Relaxed structures: OsP4

One point defect at a time was put into OsP4: P vacancy (next to 2 Os and 2 P); Li interstitial. The perfect cell has 30 atoms. Its lattice was held, and the atoms relaxed.

OsP4 (P21/c), relaxed in r2SCAN+rVV10:
{"group": "P2_1/c", "cell": {"a": 4.699, "b": 4.688, "c": 7.105, "beta": 99.58}, "sites": [["Os", "2a", 0, 0, 0], ["P", "4e", 0.216, 0.6902, 0.2485], ["P", "4e", 0.3779, 0.1519, 0.5889]]}

A neutral P vacancy (next to 2 Os and 2 P) in OsP4 (P21/c), 30-atom cell, spin-polarized, relaxed in r2SCAN:
29
Lattice="4.7087 -4.6949 -0.0006 -3.516 0 -7.0192 5.9014 4.6949 -7.0203" pbc="T T T"
P 5.807 0.937 -12.259
P 3.109 3.242 -12.286
P 4.844 -0.708 -11.17
Os 1.776 2.314 -10.531
Os 6.515 2.354 -10.437
P 3.486 0.709 -9.929
P 8.181 0.721 -9.89
P 2.514 -0.887 -8.82
P 7.229 -0.9 -8.796
P 0.469 1.433 -8.761
P 5.21 1.471 -8.778
P -0.453 -1.633 -7.633
P 4.214 -1.634 -7.622
P 4.252 3.081 -7.644
Os 1.2 0.036 -7.108
Os 1.208 -4.667 -7.001
Os 5.902 0.003 -7.033
P 2.872 1.638 -6.427
P 7.586 1.64 -6.381
P 2.817 -2.952 -6.326
P 6.622 -1.456 -5.287
P -0.111 0.888 -5.272
P 4.531 0.821 -5.245
P 3.461 -0.837 -4.184
P -1.06 -0.701 -4.131
Os 5.33 -2.369 -3.517
P 2.258 0.68 -2.91
P 4.012 -3.234 -1.742
P 1.325 -0.885 -1.713

A neutral P vacancy (next to 2 Os and 2 P) in OsP4 (P21/c), 30-atom cell, spin-polarized, relaxed in PBEsol:
29
Lattice="4.6799 -4.6668 0.0027 -3.4993 0 -6.9978 5.8605 4.6668 -6.9924" pbc="T T T"
P 5.777 0.94 -12.209
P 3.072 3.224 -12.243
P 4.814 -0.715 -11.126
Os 1.754 2.291 -10.497
P 3.458 0.714 -9.903
P 8.125 0.724 -9.863
P 2.485 -0.884 -8.788
P 7.17 -0.899 -8.769
P 5.188 1.467 -8.751
P 0.468 1.419 -8.725
P -0.448 -1.616 -7.594
P 4.19 -1.613 -7.584
P 4.228 3.074 -7.61
Os 1.188 0.025 -7.071
Os 1.195 -4.636 -6.974
Os 5.861 0.003 -7.009
P 2.845 1.612 -6.41
P 7.53 1.619 -6.36
P 2.758 -2.899 -6.292
P 6.569 -1.445 -5.27
P -0.113 0.892 -5.262
P 4.502 0.8 -5.217
P 3.415 -0.88 -4.153
P -1.045 -0.704 -4.116
Os 5.292 -2.349 -3.503
Os 0.631 -2.315 -3.421
P 2.239 0.691 -2.904
P 3.997 -3.217 -1.732
P 1.313 -0.878 -1.704

A neutral P vacancy (next to 2 Os and 2 P) in OsP4 (P21/c), 30-atom cell, spin-polarized, relaxed in r2SCAN+rVV10:
29
Lattice="4.699 -4.6884 0.0023 -3.513 0 -7.0078 5.885 4.6884 -7.0033" pbc="T T T"
P 3.095 3.237 -12.261
P 5.79 0.937 -12.232
P 4.828 -0.709 -11.145
Os 1.764 2.309 -10.509
Os 6.503 2.354 -10.42
P 3.473 0.709 -9.91
P 8.16 0.72 -9.869
P 2.504 -0.887 -8.802
P 7.208 -0.899 -8.777
P 5.197 1.471 -8.762
P 0.463 1.429 -8.739
P -0.455 -1.631 -7.615
P 4.201 -1.629 -7.602
P 4.24 3.078 -7.627
Os 1.195 0.032 -7.088
Os 1.199 -4.663 -6.987
Os 5.886 0.004 -7.017
P 2.862 1.634 -6.414
P 7.566 1.635 -6.366
P 2.799 -2.941 -6.308
P 6.605 -1.453 -5.274
P -0.115 0.889 -5.262
P 4.518 0.818 -5.231
P 3.443 -0.841 -4.172
P -1.057 -0.702 -4.125
Os 5.316 -2.365 -3.507
P 2.25 0.683 -2.903
P 4.003 -3.231 -1.736
P 1.323 -0.884 -1.709

A neutral Li interstitial in OsP4 (P21/c), 30-atom cell, relaxed in r2SCAN:
31
Lattice="4.7087 -4.6949 -0.0006 -3.516 0 -7.0192 5.9014 4.6949 -7.0203" pbc="T T T"
P 5.767 0.895 -12.277
P 3.089 3.218 -12.329
P 4.837 -0.709 -11.149
Os 1.805 2.361 -10.528
P 3.466 0.73 -9.905
P 8.132 0.789 -9.89
Li 5.061 3.92 -9.229
P 2.523 -0.879 -8.794
P 7.214 -0.877 -8.775
P 0.493 1.476 -8.77
P 5.161 1.454 -8.728
P 4.226 -1.63 -7.654
P -0.451 -1.601 -7.573
P 4.159 3.011 -7.502
Os 1.196 -4.678 -7.005
Os 1.235 0.038 -7.032
Os 5.89 -0.017 -6.998
P 2.867 -3.055 -6.407
P 7.548 1.597 -6.414
P 2.837 1.594 -6.33
P 6.623 -1.453 -5.251
P 1.938 -1.445 -5.283
P -0.103 0.927 -5.287
P 4.595 0.883 -5.229
P -1.016 -0.786 -4.376
P 3.646 -0.72 -4.122
Os 0.596 -2.326 -3.528
Os 5.305 -2.341 -3.501
P 2.291 0.735 -2.88
P 3.974 -3.166 -1.73
P 1.402 -0.871 -1.741

A neutral Li interstitial in OsP4 (P21/c), 30-atom cell, relaxed in PBEsol:
31
Lattice="4.6799 -4.6668 0.0027 -3.4993 0 -6.9978 5.8605 4.6668 -6.9924" pbc="T T T"
P 3.045 3.198 -12.293
P 5.733 0.896 -12.229
P 4.805 -0.711 -11.1
Os 1.79 2.348 -10.491
P 3.438 0.736 -9.873
P 8.082 0.782 -9.871
Li 4.999 3.887 -9.196
P 2.493 -0.876 -8.765
P 7.16 -0.877 -8.739
P 5.136 1.446 -8.69
P 0.492 1.464 -8.74
P 4.199 -1.612 -7.618
P -0.453 -1.583 -7.53
P 4.137 3.003 -7.448
Os 1.182 -4.651 -6.985
Os 1.221 0.037 -7.009
Os 5.851 -0.02 -6.97
P 2.84 -3.043 -6.395
P 7.498 1.58 -6.398
P 2.815 1.574 -6.307
P 1.911 -1.432 -5.267
P -0.095 0.934 -5.272
P 6.573 -1.441 -5.228
P 4.576 0.879 -5.204
P -1.014 -0.782 -4.37
P 3.621 -0.723 -4.098
Os 0.589 -2.31 -3.513
Os 5.27 -2.328 -3.485
P 2.27 0.739 -2.875
P 3.958 -3.147 -1.716
P 1.384 -0.872 -1.736

A neutral Li interstitial in OsP4 (P21/c), 30-atom cell, relaxed in r2SCAN+rVV10:
31
Lattice="4.699 -4.6884 0.0023 -3.513 0 -7.0078 5.885 4.6884 -7.0033" pbc="T T T"
P 3.073 3.214 -12.305
P 5.749 0.895 -12.249
P 4.821 -0.709 -11.123
Os 1.795 2.358 -10.507
P 3.453 0.731 -9.885
P 8.111 0.787 -9.871
Li 5.042 3.915 -9.208
P 2.513 -0.879 -8.777
P 7.195 -0.877 -8.754
P 0.487 1.473 -8.752
P 5.146 1.452 -8.708
P -0.455 -1.598 -7.556
P 4.214 -1.626 -7.635
P 4.147 3.008 -7.482
Os 1.189 -4.672 -6.992
Os 1.228 0.038 -7.018
Os 5.874 -0.018 -6.981
P 2.857 -3.052 -6.395
P 7.529 1.594 -6.399
P 2.828 1.59 -6.316
P 1.929 -1.442 -5.273
P -0.106 0.928 -5.276
P 6.606 -1.45 -5.237
P 4.583 0.882 -5.215
P -1.018 -0.785 -4.369
P 3.636 -0.72 -4.111
Os 0.592 -2.322 -3.52
Os 5.292 -2.338 -3.491
P 2.284 0.735 -2.874
P 3.966 -3.162 -1.723
P 1.398 -0.871 -1.738
